Relaxed structures: GeSiO4

In GeSiO4, one Si atom in 4 was replaced by Fe, Ag or Sb. All runs used one cell of 24 atoms, in which the atoms and the lattice relaxed.

Fe substituting for Si in GeSiO4 (Cmmm), 1 in 4, spin-polarized, relaxed in PBE (GPAW):
{"group": "Immm", "cell": {"a": 6.175, "b": 6.213, "c": 11.349}, "sites": [["Fe", "2a", 0, 0, 0], ["Ge", "4j", 0, 0.5, 0.1252], ["Ge", "4j", 0, 0.5, 0.3737], ["O", "4e", 0.1968, 0.5, 0.5], ["O", "4f", 0.2011, 0.5, 0], ["O", "8l", 0, 0.1847, 0.3761], ["O", "8l", 0, 0.1883, 0.132], ["O", "8m", 0.2026, 0.5, 0.25], ["Si", "2c", 0, 0, 0.5], ["Si", "4i", 0, 0, 0.2521]]}

Ag substituting for Si in GeSiO4 (Cmmm), 1 in 4, spin-polarized, relaxed in PBE (GPAW):
{"group": "Immm", "cell": {"a": 6.273, "b": 6.281, "c": 11.5}, "sites": [["Ag", "2a", 0, 0, 0], ["Ge", "4j", 0, 0.5, 0.1284], ["Ge", "4j", 0, 0.5, 0.3736], ["O", "4g", 0, 0.3177, 0], ["O", "4h", 0, 0.3028, 0.5], ["O", "8l", 0, 0.2986, 0.2503], ["O", "8m", 0.1827, 0, 0.3775], ["O", "8m", 0.1945, 0, 0.1438], ["Si", "2c", 0, 0, 0.5], ["Si", "4i", 0, 0, 0.2564]]}

Sb substituting for Si in GeSiO4 (Cmmm), 1 in 4, relaxed in PBE (GPAW):
{"group": "Immm", "cell": {"a": 6.332, "b": 6.347, "c": 11.556}, "sites": [["Ge", "4j", 0, 0.5, 0.1289], ["Ge", "4j", 0, 0.5, 0.3721], ["O", "4g", 0, 0.3153, 0], ["O", "4h", 0, 0.3042, 0.5], ["O", "8l", 0, 0.2975, 0.25], ["O", "8m", 0.1818, 0, 0.3785], ["O", "8m", 0.1942, 0, 0.1433], ["Sb", "2a", 0, 0, 0], ["Si", "2c", 0, 0, 0.5], ["Si", "4i", 0, 0, 0.2586]]}
